Relaxed structures: SiGe

Shear strain was applied to SiGe between [100] and [010]. The strain is the decrease of the right angle between them, in hundredths of a radian. Indices refer to the conventional cell of the ordered crystal (Pmna). On the cubic axes of the simpler crystal in which Si and Ge aren't told apart, [010] is of the type <110> and [100] is of the type <110>. Only the atoms relaxed in the strained cells.

SiGe (Pmna), relaxed in PBE (GPAW):
{"group": "Pmna", "cell": {"a": 3.971, "b": 7.949, "c": 5.598}, "sites": [["Ge", "4h", 0, 0.1317, 0.3808], ["Si", "4h", 0, 0.3821, 0.6305]]}

SiGe (Pmna), +1.5% shear strain between [100] and [010], relaxed in PBE (GPAW):
{"group": "P2_1/c", "cell": {"a": 7.95, "b": 5.598, "c": 3.971, "beta": 90.86}, "sites": [["Ge", "4e", 0.1317, 0.1192, 0.5], ["Si", "4e", 0.3821, 0.6305, 0.9998]]}

SiGe (Pmna), +3% shear strain between [100] and [010], relaxed in PBE (GPAW):
{"group": "P2_1/c", "cell": {"a": 7.95, "b": 5.598, "c": 3.971, "beta": 91.72}, "sites": [["Ge", "4e", 0.1317, 0.1192, 0.4999], ["Si", "4e", 0.3821, 0.6305, 0.9996]]}

SiGe (Pmna), +4.5% shear strain between [100] and [010], relaxed in PBE (GPAW):
{"group": "P2_1/c", "cell": {"a": 7.951, "b": 5.598, "c": 3.972, "beta": 92.58}, "sites": [["Ge", "4e", 0.1318, 0.1192, 0.4999], ["Si", "4e", 0.3822, 0.6305, 0.9994]]}
